Relaxed structures: WIr

The outermost plane of Ir on both faces of a (110) film of WIr was replaced by Co, Ni or Pt. The film has 8 atoms in its cell. They relaxed, at the in-plane lattice that an earlier step gave it.

A (110) film of WIr, about 8 Å thick ({100} on the underlying cubic axes), relaxed in PBEsol:
8
Lattice="3.9007 0 0 0 3.8849 0 0 0 18.8387" pbc="T T F"
Ir 1.95 0 6.592
W 0 1.942 6.604
W 0 0 8.371
Ir 1.95 1.942 8.453
Ir 1.95 0 10.386
W 0 1.942 10.468
W 0 0 12.234
Ir 1.95 1.942 12.247

A (110) film of WIr, about 8 Å thick ({100} on the underlying cubic axes), relaxed in r2SCAN:
8
Lattice="3.9007 0 0 0 3.8849 0 0 0 18.8387" pbc="T T F"
Ir 1.95 0 6.569
W 0 1.942 6.58
W 0 0 8.359
Ir 1.95 1.942 8.448
Ir 1.95 0 10.39
W 0 1.942 10.479
W 0 0 12.259
Ir 1.95 1.942 12.27

A (110) film of WIr, about 8 Å thick ({100} on the underlying cubic axes), with Co for the outermost Ir, spin-polarized, relaxed in PBEsol:
8
Lattice="3.9007 0 0 0 3.8849 0 0 0 18.6544" pbc="T T F"
W 0 1.942 6.591
Co 1.95 0 6.666
W 0 0 8.291
Ir 1.95 1.942 8.325
Ir 1.95 0 10.329
W 0 1.942 10.364
Co 1.95 1.942 11.989
W 0 0 12.064

A (110) film of WIr, about 8 Å thick ({100} on the underlying cubic axes), with Co for the outermost Ir, spin-polarized, relaxed in r2SCAN (doubtful):
8
Lattice="3.9007 0 0 0 3.8849 0 0 0 18.6544" pbc="T T F"
W 0 1.942 6.542
Co 1.95 0 6.569
W 0 0 8.299
Ir 1.95 1.942 8.336
Ir 1.95 0 10.318
W 0 1.942 10.356
W 0 0 12.113
Co 1.95 1.942 12.085

A (110) film of WIr, about 8 Å thick ({100} on the underlying cubic axes), with Ni for the outermost Ir, relaxed in PBEsol:
8
Lattice="3.9007 0 0 0 3.8849 0 0 0 18.6544" pbc="T T F"
W 0 1.942 6.602
Ni 1.95 0 6.658
W 0 0 8.296
Ir 1.95 1.942 8.319
Ir 1.95 0 10.335
W 0 1.942 10.359
Ni 1.95 1.942 11.997
W 0 0 12.052

A (110) film of WIr, about 8 Å thick ({100} on the underlying cubic axes), with Ni for the outermost Ir, relaxed in r2SCAN:
8
Lattice="3.9007 0 0 0 3.8849 0 0 0 18.6544" pbc="T T F"
Ni 1.95 0 6.635
W 0 1.942 6.583
W 0 0 8.283
Ir 1.95 1.942 8.313
Ir 1.95 0 10.341
W 0 1.942 10.371
Ni 1.95 1.942 12.019
W 0 0 12.072

A (110) film of WIr, about 8 Å thick ({100} on the underlying cubic axes), with Pt for the outermost Ir, relaxed in PBEsol:
8
Lattice="3.9007 0 0 0 3.8849 0 0 0 18.6544" pbc="T T F"
Pt 1.95 0 6.489
W 0 1.942 6.521
W 0 0 8.299
Ir 1.95 1.942 8.362
Ir 1.95 0 10.293
W 0 1.942 10.355
W 0 0 12.133
Pt 1.95 1.942 12.166

A (110) film of WIr, about 8 Å thick ({100} on the underlying cubic axes), with Pt for the outermost Ir, relaxed in r2SCAN:
8
Lattice="3.9007 0 0 0 3.8849 0 0 0 18.6544" pbc="T T F"
Pt 1.95 0 6.464
W 0 1.942 6.499
W 0 0 8.288
Ir 1.95 1.942 8.356
Ir 1.95 0 10.299
W 0 1.942 10.366
W 0 0 12.156
Pt 1.95 1.942 12.19
